Relaxed structures: Ni4GeSi3

Biaxial strain was applied to Ni4GeSi3 in the (001) plane. Positive strain is tensile. Indices refer to the conventional cell of the ordered crystal (P21). The atoms and the rest of the lattice relaxed, so that the only stress is the imposed one.

Ni4GeSi3 (P21), relaxed in PBE (CP2K):
{"group": "P2_1", "cell": {"a": 5.286, "b": 5.703, "c": 6.733, "beta": 90.02}, "sites": [["Ge", "2a", 0.0636, 0.9149, 0.6244], ["Ni", "2a", 0.2469, 0.3072, 0.1185], ["Ni", "2a", 0.252, 0.3144, 0.6322], ["Ni", "2a", 0.2593, 0.685, 0.8825], ["Ni", "2a", 0.2675, 0.6924, 0.3669], ["Si", "2a", 0.0691, 0.9201, 0.1249], ["Si", "2a", 0.4317, 0.0774, 0.8773], ["Si", "2a", 0.4341, 0.0885, 0.3729]]}

Ni4GeSi3 (P21), -1.5% biaxial strain in the (001) plane, relaxed in PBEsol (VASP):
{"group": "P2_1", "cell": {"a": 5.127, "b": 5.512, "c": 6.812, "beta": 90.02}, "sites": [["Ge", "2a", 0.0676, 0.9083, 0.6246], ["Ni", "2a", 0.2435, 0.3103, 0.1203], ["Ni", "2a", 0.2468, 0.3159, 0.6301], ["Ni", "2a", 0.2617, 0.6837, 0.8806], ["Ni", "2a", 0.2686, 0.6896, 0.369], ["Si", "2a", 0.0713, 0.9127, 0.1248], ["Si", "2a", 0.4295, 0.0861, 0.8768], ["Si", "2a", 0.4311, 0.0934, 0.3733]]}

Ni4GeSi3 (P21), -1.5% biaxial strain in the (001) plane, relaxed in PBE (CP2K):
{"group": "P2_1", "cell": {"a": 5.205, "b": 5.616, "c": 6.873, "beta": 90.02}, "sites": [["Ge", "2a", 0.0657, 0.91, 0.6248], ["Ni", "2a", 0.2456, 0.3078, 0.1193], ["Ni", "2a", 0.2495, 0.3149, 0.6312], ["Ni", "2a", 0.2604, 0.6845, 0.882], ["Ni", "2a", 0.2683, 0.692, 0.3676], ["Si", "2a", 0.0702, 0.9148, 0.1247], ["Si", "2a", 0.4308, 0.0834, 0.8771], ["Si", "2a", 0.4329, 0.0926, 0.3729]]}

Ni4GeSi3 (P21), -3% biaxial strain in the (001) plane, relaxed in PBEsol (VASP):
{"group": "P2_1", "cell": {"a": 5.049, "b": 5.428, "c": 6.986, "beta": 90.01}, "sites": [["Ge", "2a", 0.0696, 0.9017, 0.6249], ["Ni", "2a", 0.242, 0.3106, 0.1211], ["Ni", "2a", 0.2441, 0.316, 0.6293], ["Ni", "2a", 0.263, 0.6834, 0.88], ["Ni", "2a", 0.2694, 0.6896, 0.3695], ["Si", "2a", 0.0725, 0.9058, 0.1245], ["Si", "2a", 0.4288, 0.0937, 0.8767], ["Si", "2a", 0.4301, 0.0992, 0.3733]]}

Ni4GeSi3 (P21), -3% biaxial strain in the (001) plane, relaxed in PBE (CP2K):
{"group": "P2_1", "cell": {"a": 5.125, "b": 5.531, "c": 7.034, "beta": 90.01}, "sites": [["Ge", "2a", 0.0678, 0.904, 0.625], ["Ni", "2a", 0.2439, 0.3085, 0.1202], ["Ni", "2a", 0.247, 0.3151, 0.6304], ["Ni", "2a", 0.2616, 0.6842, 0.8812], ["Ni", "2a", 0.269, 0.6916, 0.3683], ["Si", "2a", 0.0715, 0.9085, 0.1244], ["Si", "2a", 0.4301, 0.0904, 0.8771], ["Si", "2a", 0.4317, 0.0976, 0.373]]}

Ni4GeSi3 (P21), -4.5% biaxial strain in the (001) plane, relaxed in PBEsol (VASP):
{"group": "P2_1", "cell": {"a": 4.97, "b": 5.344, "c": 7.115, "beta": 90.01}, "sites": [["Ge", "2a", 0.072, 0.8956, 0.6251], ["Ni", "2a", 0.2402, 0.3115, 0.1214], ["Ni", "2a", 0.2416, 0.3169, 0.629], ["Ni", "2a", 0.2646, 0.6825, 0.8798], ["Ni", "2a", 0.2706, 0.6888, 0.3697], ["Si", "2a", 0.0741, 0.8998, 0.1243], ["Si", "2a", 0.4272, 0.1002, 0.8767], ["Si", "2a", 0.4281, 0.1046, 0.3734]]}

Ni4GeSi3 (P21), -4.5% biaxial strain in the (001) plane, relaxed in PBE (CP2K):
{"group": "P2_1", "cell": {"a": 5.046, "b": 5.445, "c": 7.17, "beta": 90.02}, "sites": [["Ge", "2a", 0.0701, 0.8979, 0.6254], ["Ni", "2a", 0.2421, 0.3093, 0.1203], ["Ni", "2a", 0.244, 0.3159, 0.6298], ["Ni", "2a", 0.263, 0.6835, 0.881], ["Ni", "2a", 0.2701, 0.6909, 0.3688], ["Si", "2a", 0.0729, 0.9025, 0.1244], ["Si", "2a", 0.429, 0.0972, 0.8769], ["Si", "2a", 0.4301, 0.1028, 0.3729]]}

Ni4GeSi3 (P21), -4.5% biaxial strain in the (001) plane, other dimensions held, relaxed in PBEsol (VASP):
{"group": "P2_1", "cell": {"a": 4.97, "b": 5.344, "c": 6.672, "beta": 90.02}, "sites": [["Ge", "2a", 0.0728, 0.9056, 0.6245], ["Ni", "2a", 0.24, 0.3141, 0.121], ["Ni", "2a", 0.2427, 0.3194, 0.6294], ["Ni", "2a", 0.2647, 0.6805, 0.8801], ["Ni", "2a", 0.2715, 0.6854, 0.3695], ["Si", "2a", 0.0755, 0.9096, 0.125], ["Si", "2a", 0.4249, 0.0893, 0.8768], ["Si", "2a", 0.4269, 0.0962, 0.3733]]}

Ni4GeSi3 (P21), -4.5% biaxial strain in the (001) plane, other dimensions held, relaxed in PBE (CP2K):
{"group": "P2_1", "cell": {"a": 5.046, "b": 5.445, "c": 6.737, "beta": 90.02}, "sites": [["Ge", "2a", 0.0711, 0.9073, 0.6245], ["Ni", "2a", 0.2416, 0.312, 0.1201], ["Ni", "2a", 0.2451, 0.3184, 0.6305], ["Ni", "2a", 0.2632, 0.6815, 0.8811], ["Ni", "2a", 0.271, 0.6872, 0.3684], ["Si", "2a", 0.0748, 0.9119, 0.1249], ["Si", "2a", 0.4262, 0.0866, 0.8772], ["Si", "2a", 0.4284, 0.0951, 0.373]]}
